Relaxed structures: HfZrN2

Films of HfZrN2 with (001) faces were cut to different thicknesses. Each has the bulk's composition, and bare surfaces. The in-plane lattice was held at the bulk's, and all atoms relaxed.

HfZrN2 (I41/amd), relaxed in rev-vdW-DF2 (CP2K):
{"group": "I4_1/amd", "origin": 2, "cell": {"a": 4.544, "c": 9.081}, "sites": [["Hf", "4b", 0, 0.25, 0.375], ["N", "8e", 0, 0.25, 0.1302], ["Zr", "4a", 0, 0.25, 0.875]]}

The (001) surface of HfZrN2 (I41/amd), 4.6 Å film, relaxed in PBE (Quantum ESPRESSO):
8
Lattice="4.5715 0 0 0 4.5715 0 0 0 15.357" pbc="T T F"
N 2.286 2.286 6.488
N 0 0 6.565
Hf 2.286 0 6.611
Zr 0 2.286 6.611
Hf 0 0 8.746
Zr 2.286 2.286 8.746
N 2.286 0 8.792
N 0 2.286 8.869

The (001) surface of HfZrN2 (I41/amd), 4.6 Å film, relaxed in rev-vdW-DF2 (CP2K):
8
Lattice="4.5442 0 0 0 4.5442 0 0 0 15.357" pbc="T T F"
N 2.272 2.272 6.507
N 0 0 6.62
Hf 2.272 0 6.59
Zr 0 2.272 6.602
N 2.272 0 8.737
Hf 0 0 8.767
N 0 2.272 8.85
Zr 2.272 2.272 8.755

The (001) surface of HfZrN2 (I41/amd), 6.8 Å film, relaxed in PBE (Quantum ESPRESSO):
12
Lattice="4.5715 0 0 0 4.5715 0 0 0 17.6393" pbc="T T F"
N 2.286 2.286 6.418
N 0 0 6.459
Hf 2.286 0 6.664
Zr 0 2.286 6.673
Hf 0 0 8.82
N 2.286 0 8.78
Zr 2.286 2.286 8.82
N 0 2.286 8.859
Zr 2.286 0 10.966
Hf 0 2.286 10.976
N 0 0 11.18
N 2.286 2.286 11.222

The (001) surface of HfZrN2 (I41/amd), 6.8 Å film, relaxed in rev-vdW-DF2 (CP2K):
12
Lattice="4.5442 0 0 0 4.5442 0 0 0 17.6393" pbc="T T F"
N 2.272 2.272 6.434
N 0 0 6.499
Hf 2.272 0 6.661
Zr 0 2.272 6.678
Hf 0 0 8.82
N 2.272 0 8.766
Zr 2.272 2.272 8.82
N 0 2.272 8.873
Zr 2.272 0 10.961
Hf 0 2.272 10.978
N 0 0 11.14
N 2.272 2.272 11.205

The (001) surface of HfZrN2 (I41/amd), 9.1 Å film, relaxed in PBE (Quantum ESPRESSO):
16
Lattice="4.5715 0 0 0 4.5715 0 0 0 19.9216" pbc="T T F"
N 0 0 6.513
N 2.286 2.286 6.452
Hf 2.286 0 6.632
Zr 0 2.286 6.65
N 2.286 0 8.746
N 0 2.286 8.828
Zr 2.286 2.286 8.823
Hf 0 0 8.855
N 0 0 11.093
Zr 2.286 0 11.099
Hf 0 2.286 11.066
N 2.286 2.286 11.175
Zr 0 0 13.271
Hf 2.286 2.286 13.289
N 0 2.286 13.409
N 2.286 0 13.469

The (001) surface of HfZrN2 (I41/amd), 9.1 Å film, relaxed in rev-vdW-DF2 (CP2K):
16
Lattice="4.5442 0 0 0 4.5442 0 0 0 19.9216" pbc="T T F"
N 2.272 2.272 6.473
N 0 0 6.565
Hf 2.272 0 6.629
Zr 0 2.272 6.662
N 2.272 0 8.723
N 0 2.272 8.837
Zr 2.272 2.272 8.83
Hf 0 0 8.871
N 0 0 11.085
Zr 2.272 0 11.091
Hf 0 2.272 11.05
N 2.272 2.272 11.198
Zr 0 0 13.26
Hf 2.272 2.272 13.292
N 2.272 0 13.449
N 0 2.272 13.356
